Relaxed structures: MgZn3Te4

The amount of Ga in MgZn3Te4 was varied, by putting it in place of one Zn atom in cells of 32 and 16 atoms. In each cell the atoms and the lattice relaxed.

Ga substituting for Zn in MgZn3Te4 (P-43m), 8.33% Ga, spin-polarized, relaxed in PBE (VASP):
{"group": "I-42m", "cell": {"a": 12.568, "c": 12.628}, "sites": [["Ga", "2b", 0, 0, 0.5], ["Mg", "8i", 0.2494, 0.2494, 0.0003], ["Te", "8i", 0.1216, 0.1216, 0.8721], ["Te", "8i", 0.1258, 0.1258, 0.365], ["Te", "16j", 0.1204, 0.3776, 0.6276], ["Zn", "2a", 0, 0, 0], ["Zn", "4c", 0, 0.5, 0], ["Zn", "16j", 0.0005, 0.2522, 0.7531]]}

Ga substituting for Zn in MgZn3Te4 (P-43m), 16.7% Ga, relaxed in PBE (VASP):
{"group": "I-4m2", "cell": {"a": 8.906, "c": 12.721}, "sites": [["Ga", "2a", 0, 0, 0], ["Mg", "4f", 0, 0.5, 0.5], ["Te", "8i", 0, 0.2436, 0.3719], ["Te", "8i", 0, 0.2507, 0.8667], ["Zn", "2b", 0, 0, 0.5], ["Zn", "8h", 0.2489, 0.2511, 0.25]]}
